Relaxed structures: In2GaAl2P5

Shear strain was applied to In2GaAl2P5 between [110] and [001]. The strain is the decrease of the right angle between them, in hundredths of a radian. Indices refer to the conventional cell of the ordered crystal (I-4m2). Only the atoms relaxed in the strained cells.

In2GaAl2P5 (I-4m2), relaxed in BLYP (VASP):
{"group": "I-4m2", "cell": {"a": 4.072, "c": 28.964}, "sites": [["Al", "4e", 0, 0, 0.2034], ["Ga", "2a", 0, 0, 0], ["In", "4e", 0, 0, 0.3978], ["P", "2d", 0, 0.5, 0.75], ["P", "4f", 0, 0.5, 0.1577], ["P", "4f", 0, 0.5, 0.547]]}

In2GaAl2P5 (I-4m2), +0.75% shear strain between [110] and [001], relaxed in r2SCAN (our DFT code):
{"group": "C2", "cell": {"a": 5.632, "b": 5.632, "c": 14.408, "beta": 100.84}, "sites": [["Al", "4c", 0.2033, 0.9998, 0.4059], ["Ga", "2a", 0, 0.9999, 0], ["In", "4c", 0.1015, 0.4988, 0.203], ["P", "2b", 0, 0.2505, 0.5], ["P", "4c", 0.0929, 0.7507, 0.6866], ["P", "4c", 0.2039, 0.2505, 0.9072]]}

In2GaAl2P5 (I-4m2), +0.75% shear strain between [110] and [001], relaxed in PBEsol (our DFT code):
{"group": "C2", "cell": {"a": 5.618, "b": 5.618, "c": 14.343, "beta": 100.86}, "sites": [["Al", "4c", 0.2032, 0.9998, 0.4057], ["Ga", "2a", 0, 0.9998, 0], ["In", "4c", 0.1013, 0.4988, 0.2028], ["P", "2b", 0, 0.2506, 0.5], ["P", "4c", 0.0932, 0.7508, 0.687], ["P", "4c", 0.2039, 0.2505, 0.9072]]}

In2GaAl2P5 (I-4m2), +1.5% shear strain between [110] and [001], relaxed in r2SCAN (our DFT code):
{"group": "C2", "cell": {"a": 5.632, "b": 5.632, "c": 14.387, "beta": 100.43}, "sites": [["Al", "4c", 0.2036, 0.9996, 0.4059], ["Ga", "2a", 0, 0.9997, 0], ["In", "4c", 0.1014, 0.4976, 0.203], ["P", "2b", 0, 0.251, 0.5], ["P", "4c", 0.0924, 0.7514, 0.6866], ["P", "4c", 0.2042, 0.251, 0.9072]]}

In2GaAl2P5 (I-4m2), +1.5% shear strain between [110] and [001], relaxed in PBEsol (our DFT code):
{"group": "C2", "cell": {"a": 5.619, "b": 5.618, "c": 14.323, "beta": 100.45}, "sites": [["Al", "4c", 0.2035, 0.9995, 0.4057], ["Ga", "2a", 0, 0.9996, 0], ["In", "4c", 0.1012, 0.4977, 0.2028], ["P", "2b", 0, 0.2511, 0.5], ["P", "4c", 0.0928, 0.7515, 0.687], ["P", "4c", 0.2042, 0.251, 0.9072]]}

In2GaAl2P5 (I-4m2), +2.25% shear strain between [110] and [001], relaxed in r2SCAN (our DFT code):
{"group": "C2", "cell": {"a": 5.632, "b": 5.632, "c": 14.367, "beta": 100.01}, "sites": [["Al", "4c", 0.204, 0.9994, 0.4059], ["Ga", "2a", 0, 0.9996, 0], ["In", "4c", 0.1014, 0.4965, 0.203], ["P", "2b", 0, 0.2516, 0.5], ["P", "4c", 0.092, 0.7521, 0.6866], ["P", "4c", 0.2045, 0.2515, 0.9072]]}

In2GaAl2P5 (I-4m2), +2.25% shear strain between [110] and [001], relaxed in PBEsol (our DFT code):
{"group": "C2", "cell": {"a": 5.619, "b": 5.618, "c": 14.303, "beta": 100.04}, "sites": [["Al", "4c", 0.2038, 0.9993, 0.4057], ["Ga", "2a", 0, 0.9993, 0], ["In", "4c", 0.1011, 0.4965, 0.2028], ["P", "2b", 0, 0.2517, 0.5], ["P", "4c", 0.0925, 0.7523, 0.687], ["P", "4c", 0.2045, 0.2514, 0.9072]]}

In2GaAl2P5 (I-4m2), +2.25% shear strain between [110] and [001], relaxed in BLYP (VASP):
{"group": "C2", "cell": {"a": 5.758, "b": 5.758, "c": 14.701, "beta": 100.0}, "sites": [["Al", "4c", 0.2045, 0.9995, 0.4068], ["Ga", "2a", 0, 0.0001, 0], ["In", "4c", 0.1027, 0.497, 0.2044], ["P", "2b", 0, 0.251, 0.5], ["P", "4c", 0.0909, 0.7515, 0.6846], ["P", "4c", 0.2035, 0.2515, 0.9059]]}
